Relaxed structures: W2S3Te

In W2S3Te, one W atom in 8 (next to 3 S and 3 Te) was replaced by V or Ga. All runs used one cell of 24 atoms, in which the atoms and the lattice relaxed.

W2S3Te (R3m), relaxed in PBE+D3(BJ) (GPAW):
{"group": "R3m", "cell": {"a": 3.235, "c": 37.536}, "sites": [["S", "3a", 0, 0, 0.295], ["S", "3a", 0, 0, 0.3774], ["S", "3a", 0, 0, 0.7855], ["Te", "3a", 0, 0, 0.878], ["W", "3a", 0, 0, 0.0028], ["W", "3a", 0, 0, 0.4926]]}

V substituting for W (next to 3 S and 3 Te) in W2S3Te (R3m), 1 in 8, spin-polarized, relaxed in PBE+D3(BJ) (GPAW):
{"group": "R3m", "cell": {"a": 6.484, "c": 37.127}, "sites": [["S", "3a", 0, 0, 0.2952], ["S", "3a", 0, 0, 0.3784], ["S", "3a", 0, 0, 0.7846], ["S", "9b", 0.0002, 0.5001, 0.2952], ["S", "9b", 0.167, 0.3339, 0.7117], ["S", "9b", 0.1706, 0.3411, 0.1193], ["Te", "3a", 0, 0, 0.8772], ["Te", "9b", 0.1682, 0.3365, 0.2103], ["V", "3a", 0, 0, 0.4917], ["W", "3a", 0, 0, 0.0035], ["W", "9b", 0.0001, 0.5001, 0.0036], ["W", "9b", 0.1667, 0.3334, 0.8246]]}

Ga substituting for W (next to 3 S and 3 Te) in W2S3Te (R3m), 1 in 8, spin-polarized, relaxed in PBE+D3(BJ) (GPAW):
24
Lattice="6.4753 0.0526 0.0881 3.1921 -5.6341 0.0881 -0.2026 -3.6742 -12.5992" pbc="T T T"
W 4.659 -6.487 -12.369
W 3.065 -3.669 -12.411
W 6.303 -3.64 -12.369
W 7.9 -6.46 -12.319
S 1.421 -4.61 -10.883
S 4.666 -4.593 -10.85
S 3.021 -7.434 -10.836
S 6.25 -7.408 -10.795
S 3.095 -5.317 -8.161
S 4.508 -2.87 -8.161
S 6.33 -5.554 -7.907
S 1.334 -2.669 -7.826
Ga 9.109 -7.158 -6.887
W 1.455 -4.66 -6.487
W 4.705 -4.615 -6.465
W 6.311 -7.413 -6.399
Te 3.134 -5.68 -4.542
Te 6.336 -5.557 -4.464
Te 4.842 -2.722 -4.542
Te 1.636 -2.844 -4.415
S 1.667 -0.966 -1.366
S 3.267 -3.785 -1.32
S 6.501 -3.756 -1.278
S 4.904 -0.939 -1.329
